Monoclinic Hf2PtS3Se3 from first principles

The starting structure is that of HfS2 (P-3m1), with 1/2 of the S replaced by Se and 1/3 of the Hf replaced by Pt in one ordered arrangement.

The geometry is from HSE06+D3 (VASP, 450 eV cutoff) under symmetry constraints. Values from r2SCAN+D3(BJ) (our DFT code) and the machine-learned potential MACE-MPA-0+D3(BJ) follow a separate relaxation.

Computing times, on virtual CPUs of a shared AMD EPYC server
Method | k-points | One run
HSE06+D3 (VASP) | 4×3×4 | not given
r2SCAN+D3(BJ) (our DFT code) | 7×5×7 | 3.1 min on 1 CPU
MS1 (VASP) | 7×5×7 | not given
r2SCAN+rVV10 (our DFT code) | 7×5×7 | 1.9 min on 2 CPUs
HISS (our DFT code) | 4×3×4 | 98 s on 2 CPUs
MACE-MPA-0+D3(BJ) | n/a | under 1 s on 1 CPU
One run is the wall time to compute the 9-atom cell from scratch, at fixed geometry with those k-points, plus any analysis of its bands, orbitals and charges, which differs between methods. Semilocal runs correct the energies, forces and stresses of HSE06+D3 (VASP) and HISS (our DFT code) for a coarse k-mesh, and a single run's time leaves them out.

Spin-orbit coupling is left out of the properties listed below, though the crystal holds Pt. The formation energy's elemental references include the S8 molecule. HSE06+D3 (VASP): In tests on layered crystals, this functional mostly had a layer's own lattice within 1%, but put the layers 2 to 3% too far apart. The HSE06+D3 k-mesh is coarse, which can put its gap about 0.05 eV off.

The crystal is monoclinic (Cm). Its primitive cell in fractional coordinates:
a, b, c = 3.648, 6.086, 9.311 Å; α, β, γ = 89.09°, 101.3°, 90°
S 0.4508 0.2194 0.9015
S 0.7826 0.2257 0.5652
S 0.5487 0.7912 0.0973
Se 0.8972 0.725 0.7944
Se 0.2169 0.7461 0.4339
Se 0.1034 0.2808 0.2069
Hf 0.3386 0.991 0.6773
Hf 0.6622 0.0169 0.3244
Pt 0.9996 0.0038 0.9991

Pt has 4 S at 2.40 to 2.41 and 2 Se at 2.54 to 2.56 Å.

Property | HSE06+D3 | r2SCAN+D3(BJ) | MACE-MPA-0+D3(BJ)
Band gap (eV) | 1.46 | 1.08 | n/a
Formation energy (eV/atom) | n/a | −1.243 | −1.068
Volume per atom (Å³) | 22.52 | 22.28 | 21.69
Bulk modulus (GPa) | n/a | n/a | 34
Harmonic-mean hole mass (m_e) | n/a | 0.42 | n/a

In HSE06+D3 the gap is indirect; the valence edge is mainly Se p and S p. All-electron LDA in the program FLEUR disagrees on the band gap, giving 0.67 eV.

At 0 K, MACE-MPA-0+D3(BJ) finds no imaginary vibration in a supercell of 72 atoms.